Relaxed structures: BiSBr

Biaxial strain was applied to BiSBr in the (100) plane. Positive strain is tensile. Indices refer to the conventional cell of the ordered crystal (P21/m). The atoms and the rest of the lattice relaxed, so that the only stress is the imposed one.

BiSBr (P21/m), relaxed in LDA (VASP):
{"group": "P2_1/m", "cell": {"a": 5.867, "b": 4.026, "c": 7.195, "beta": 91.01}, "sites": [["Bi", "2e", 0.0297, 0.75, 0.2225], ["Br", "2e", 0.2846, 0.75, 0.6065], ["S", "2e", 0.2643, 0.25, 0.0614]]}

BiSBr (P21/m), relaxed in r2SCAN+D4+SOC (our DFT code):
{"group": "P2_1/m", "cell": {"a": 5.926, "b": 4.104, "c": 7.542, "beta": 91.08}, "sites": [["Bi", "2e", 0.0345, 0.75, 0.2164], ["Br", "2e", 0.2755, 0.75, 0.6211], ["S", "2e", 0.2542, 0.25, 0.0484]]}

BiSBr (P21/m), relaxed in SCAN+rVV10 (VASP):
{"group": "P2_1/m", "cell": {"a": 6.1, "b": 4.067, "c": 7.299, "beta": 91.23}, "sites": [["Bi", "2e", 0.0266, 0.75, 0.222], ["Br", "2e", 0.2777, 0.75, 0.6057], ["S", "2e", 0.2525, 0.25, 0.0634]]}

BiSBr (P21/m), -1.6% biaxial strain in the (100) plane, relaxed in HSE06+D3 (VASP):
{"group": "P2_1/m", "cell": {"a": 6.333, "b": 4.027, "c": 7.258, "beta": 91.49}, "sites": [["Bi", "2e", 0.0175, 0.75, 0.2222], ["Br", "2e", 0.2735, 0.75, 0.6057], ["S", "2e", 0.2394, 0.25, 0.0686]]}

BiSBr (P21/m), -1.6% biaxial strain in the (100) plane, relaxed in rVV10 (our DFT code):
{"group": "P2_1/m", "cell": {"a": 6.171, "b": 4.07, "c": 7.282, "beta": 91.62}, "sites": [["Bi", "2e", 0.0247, 0.75, 0.2254], ["Br", "2e", 0.2873, 0.75, 0.6013], ["S", "2e", 0.2577, 0.25, 0.07]]}

BiSBr (P21/m), -1.6% biaxial strain in the (100) plane, relaxed in r2SCAN+D3(BJ) (our DFT code):
{"group": "P2_1/m", "cell": {"a": 6.247, "b": 4.018, "c": 7.229, "beta": 91.45}, "sites": [["Bi", "2e", 0.0214, 0.75, 0.224], ["Br", "2e", 0.2798, 0.75, 0.6044], ["S", "2e", 0.2469, 0.25, 0.0677]]}

BiSBr (P21/m), -1.6% biaxial strain in the (100) plane, relaxed in r2SCAN+D4+SOC (our DFT code):
{"group": "P2_1/m", "cell": {"a": 6.088, "b": 4.039, "c": 7.434, "beta": 91.48}, "sites": [["Bi", "2e", 0.0282, 0.75, 0.22], ["Br", "2e", 0.2787, 0.75, 0.6157], ["S", "2e", 0.2508, 0.25, 0.0552]]}

BiSBr (P21/m), -1.6% biaxial strain in the (100) plane, relaxed in SCAN+rVV10 (VASP):
{"group": "P2_1/m", "cell": {"a": 6.281, "b": 4.003, "c": 7.192, "beta": 91.88}, "sites": [["Bi", "2e", 0.0194, 0.75, 0.2258], ["Br", "2e", 0.2812, 0.75, 0.6009], ["S", "2e", 0.2474, 0.25, 0.0729]]}

BiSBr (P21/m), -0.8% biaxial strain in the (100) plane, relaxed in HSE06+D3 (VASP):
{"group": "P2_1/m", "cell": {"a": 6.259, "b": 4.06, "c": 7.317, "beta": 91.18}, "sites": [["Bi", "2e", 0.019, 0.75, 0.2203], ["Br", "2e", 0.2716, 0.75, 0.6077], ["S", "2e", 0.2409, 0.25, 0.0652]]}

BiSBr (P21/m), -0.8% biaxial strain in the (100) plane, relaxed in rVV10 (our DFT code):
{"group": "P2_1/m", "cell": {"a": 6.098, "b": 4.103, "c": 7.342, "beta": 91.44}, "sites": [["Bi", "2e", 0.0256, 0.75, 0.2237], ["Br", "2e", 0.2858, 0.75, 0.6022], ["S", "2e", 0.2591, 0.25, 0.0678]]}

BiSBr (P21/m), -0.8% biaxial strain in the (100) plane, relaxed in r2SCAN+D3(BJ) (our DFT code):
{"group": "P2_1/m", "cell": {"a": 6.168, "b": 4.051, "c": 7.288, "beta": 91.18}, "sites": [["Bi", "2e", 0.0234, 0.75, 0.2221], ["Br", "2e", 0.2781, 0.75, 0.6066], ["S", "2e", 0.2486, 0.25, 0.0641]]}

BiSBr (P21/m), -0.8% biaxial strain in the (100) plane, relaxed in r2SCAN+D4+SOC (our DFT code):
{"group": "P2_1/m", "cell": {"a": 6.002, "b": 4.072, "c": 7.494, "beta": 91.28}, "sites": [["Bi", "2e", 0.0314, 0.75, 0.218], ["Br", "2e", 0.2771, 0.75, 0.6186], ["S", "2e", 0.2527, 0.25, 0.0515]]}

BiSBr (P21/m), -0.8% biaxial strain in the (100) plane, relaxed in SCAN+rVV10 (VASP):
{"group": "P2_1/m", "cell": {"a": 6.234, "b": 4.035, "c": 7.251, "beta": 92.11}, "sites": [["Bi", "2e", 0.0205, 0.75, 0.2249], ["Br", "2e", 0.2801, 0.75, 0.6036], ["S", "2e", 0.2468, 0.25, 0.0728]]}

BiSBr (P21/m), +0.8% biaxial strain in the (100) plane, relaxed in HSE06+D3 (VASP):
{"group": "P2_1/m", "cell": {"a": 6.102, "b": 4.125, "c": 7.435, "beta": 90.61}, "sites": [["Bi", "2e", 0.0233, 0.75, 0.2164], ["Br", "2e", 0.2683, 0.75, 0.6129], ["S", "2e", 0.2442, 0.25, 0.0581]]}

BiSBr (P21/m), +0.8% biaxial strain in the (100) plane, relaxed in rVV10 (our DFT code):
{"group": "P2_1/m", "cell": {"a": 5.947, "b": 4.169, "c": 7.46, "beta": 91.12}, "sites": [["Bi", "2e", 0.0285, 0.75, 0.2204], ["Br", "2e", 0.2832, 0.75, 0.6055], ["S", "2e", 0.262, 0.25, 0.0628]]}

BiSBr (P21/m), +0.8% biaxial strain in the (100) plane, relaxed in r2SCAN+D3(BJ) (our DFT code):
{"group": "P2_1/m", "cell": {"a": 6.001, "b": 4.116, "c": 7.405, "beta": 90.71}, "sites": [["Bi", "2e", 0.0291, 0.75, 0.2182], ["Br", "2e", 0.2745, 0.75, 0.6123], ["S", "2e", 0.2522, 0.25, 0.0564]]}

BiSBr (P21/m), +0.8% biaxial strain in the (100) plane, relaxed in r2SCAN+D4+SOC (our DFT code):
{"group": "P2_1/m", "cell": {"a": 5.826, "b": 4.138, "c": 7.615, "beta": 91.0}, "sites": [["Bi", "2e", 0.0397, 0.75, 0.2143], ["Br", "2e", 0.2729, 0.75, 0.6245], ["S", "2e", 0.2562, 0.25, 0.0445]]}

BiSBr (P21/m), +0.8% biaxial strain in the (100) plane, relaxed in SCAN+rVV10 (VASP):
{"group": "P2_1/m", "cell": {"a": 5.996, "b": 4.1, "c": 7.367, "beta": 91.09}, "sites": [["Bi", "2e", 0.0292, 0.75, 0.2197], ["Br", "2e", 0.2756, 0.75, 0.6069], ["S", "2e", 0.2559, 0.25, 0.0607]]}

BiSBr (P21/m), +1.6% biaxial strain in the (100) plane, relaxed in HSE06+D3 (VASP):
{"group": "P2_1/m", "cell": {"a": 6.03, "b": 4.158, "c": 7.494, "beta": 90.4}, "sites": [["Bi", "2e", 0.026, 0.75, 0.2145], ["Br", "2e", 0.2658, 0.75, 0.6155], ["S", "2e", 0.2457, 0.25, 0.0549]]}

BiSBr (P21/m), +1.6% biaxial strain in the (100) plane, relaxed in rVV10 (our DFT code):
{"group": "P2_1/m", "cell": {"a": 5.871, "b": 4.202, "c": 7.519, "beta": 90.99}, "sites": [["Bi", "2e", 0.0305, 0.75, 0.2187], ["Br", "2e", 0.2817, 0.75, 0.6076], ["S", "2e", 0.2634, 0.25, 0.0602]]}

BiSBr (P21/m), +1.6% biaxial strain in the (100) plane, relaxed in r2SCAN+D3(BJ) (our DFT code):
{"group": "P2_1/m", "cell": {"a": 5.92, "b": 4.149, "c": 7.464, "beta": 90.5}, "sites": [["Bi", "2e", 0.0325, 0.75, 0.2163], ["Br", "2e", 0.2725, 0.75, 0.6153], ["S", "2e", 0.2539, 0.25, 0.0525]]}

BiSBr (P21/m), +1.6% biaxial strain in the (100) plane, relaxed in LDA (VASP):
{"group": "P2_1/m", "cell": {"a": 5.715, "b": 4.09, "c": 7.308, "beta": 90.76}, "sites": [["Bi", "2e", 0.0348, 0.75, 0.2191], ["Br", "2e", 0.2809, 0.75, 0.6111], ["S", "2e", 0.2674, 0.25, 0.0555]]}

BiSBr (P21/m), +1.6% biaxial strain in the (100) plane, relaxed in r2SCAN+D4+SOC (our DFT code):
{"group": "P2_1/m", "cell": {"a": 5.746, "b": 4.171, "c": 7.676, "beta": 90.89}, "sites": [["Bi", "2e", 0.044, 0.75, 0.2124], ["Br", "2e", 0.2704, 0.75, 0.6271], ["S", "2e", 0.2577, 0.25, 0.0415]]}

BiSBr (P21/m), +1.6% biaxial strain in the (100) plane, relaxed in SCAN+rVV10 (VASP):
{"group": "P2_1/m", "cell": {"a": 5.94, "b": 4.133, "c": 7.425, "beta": 90.81}, "sites": [["Bi", "2e", 0.03, 0.75, 0.2181], ["Br", "2e", 0.2744, 0.75, 0.6085], ["S", "2e", 0.2557, 0.25, 0.0581]]}

BiSBr (P21/m), +1.6% biaxial strain in the (100) plane, other dimensions held, relaxed in HSE06+D3 (VASP):
{"group": "P2_1/m", "cell": {"a": 6.187, "b": 4.158, "c": 7.494, "beta": 90.95}, "sites": [["Bi", "2e", 0.0223, 0.75, 0.215], ["Br", "2e", 0.2622, 0.75, 0.616], ["S", "2e", 0.2395, 0.25, 0.059]]}

BiSBr (P21/m), +1.6% biaxial strain in the (100) plane, other dimensions held, relaxed in rVV10 (our DFT code):
{"group": "P2_1/m", "cell": {"a": 6.023, "b": 4.202, "c": 7.519, "beta": 91.3}, "sites": [["Bi", "2e", 0.0257, 0.75, 0.2194], ["Br", "2e", 0.2788, 0.75, 0.6061], ["S", "2e", 0.2567, 0.25, 0.0645]]}

BiSBr (P21/m), +1.6% biaxial strain in the (100) plane, other dimensions held, relaxed in r2SCAN+D3(BJ) (our DFT code):
{"group": "P2_1/m", "cell": {"a": 6.088, "b": 4.149, "c": 7.464, "beta": 90.96}, "sites": [["Bi", "2e", 0.0268, 0.75, 0.2169], ["Br", "2e", 0.2692, 0.75, 0.6141], ["S", "2e", 0.2471, 0.25, 0.0579]]}

BiSBr (P21/m), +1.6% biaxial strain in the (100) plane, other dimensions held, relaxed in r2SCAN+D4+SOC (our DFT code):
{"group": "P2_1/m", "cell": {"a": 5.911, "b": 4.171, "c": 7.676, "beta": 91.12}, "sites": [["Bi", "2e", 0.037, 0.75, 0.2126], ["Br", "2e", 0.2668, 0.75, 0.6263], ["S", "2e", 0.2518, 0.25, 0.0455]]}

BiSBr (P21/m), +1.6% biaxial strain in the (100) plane, other dimensions held, relaxed in SCAN+rVV10 (VASP):
{"group": "P2_1/m", "cell": {"a": 6.071, "b": 4.133, "c": 7.426, "beta": 91.24}, "sites": [["Bi", "2e", 0.027, 0.75, 0.2194], ["Br", "2e", 0.2719, 0.75, 0.6085], ["S", "2e", 0.2491, 0.25, 0.0618]]}
